Ca3YPt4Cd2 (C2)

Ca3YPt4Cd2 was modelled from Ca2Pt2Cd (Immm) by replacing 25% of the Ca by Y in an ordered pattern.

The geometry is from r2SCAN (our DFT code, 500 eV cutoff) under symmetry constraints. Values from the hybrid HSE06 (our DFT code), PBEsol (our DFT code) and the machine-learned potential PET-OMAD-S follow a separate relaxation.

Computing times, on virtual CPUs of a shared Intel Xeon server
Method | k-points | One run
r2SCAN (our DFT code) | 6×6×5 | 4.9 min on 1 CPU
PBEsol (our DFT code) | 6×6×5 | 3.2 min on 1 CPU
mTASK (VASP) | 6×6×5 | not given
r2SCAN+SOC (our DFT code) | 6×6×5 | 4.5 min on 4 CPUs
HSE06 (our DFT code) | 6×6×5 | 3.4 min on 8 CPUs
PET-OMAD-S | n/a | under 1 s on 1 CPU
One run is the wall time to compute the 10-atom cell from scratch, at fixed geometry with those k-points, plus any analysis of its bands, orbitals and charges, which differs between methods.

HSE06 tends to make a metal's bands too wide and its moments too large, so a GGA is often nearer to measurement. The density of states is a broadened average over interpolated bands, and can be 20% or more from the value at the Fermi level itself.

The crystal is monoclinic (C2). Its primitive cell in extended XYZ format, in Å:
10
Lattice="-2.2246 2.9539 4.2071 2.2246 -2.9539 4.2071 4.4484 5.9071 0" pbc="T T T"
Y 0 0 2.542
Ca 2.224 2.954 6.703
Ca 0 0 5.93
Ca 2.224 2.954 1.672
Cd 0.038 3 4.229
Cd 4.41 2.907 4.229
Pt 2.176 -1.381 4.247
Pt 2.28 4.621 4.135
Pt 2.168 1.286 4.135
Pt 2.272 7.288 4.247

Property | r2SCAN | HSE06 | PBEsol | PET-OMAD-S
Formation energy (eV/atom) | −0.939 | −0.942 | −0.834 | −0.830
Volume per atom (Å³) | 22.11 | 22.34 | 21.57 | 21.54
Bulk modulus (GPa) | n/a | n/a | 89 | 86
Density of states within 0.4 eV of E_F (states/eV per atom) | 0.41 | 0.35 | 0.44 | n/a
Shear modulus (GPa) | n/a | n/a | 33 | 31
Debye temperature from elasticity (K) | n/a | n/a | 225 | 220

It has no band gap in r2SCAN. It has none in HSE06 either.

At 0 K, r2SCAN finds no imaginary vibration at the zone centre.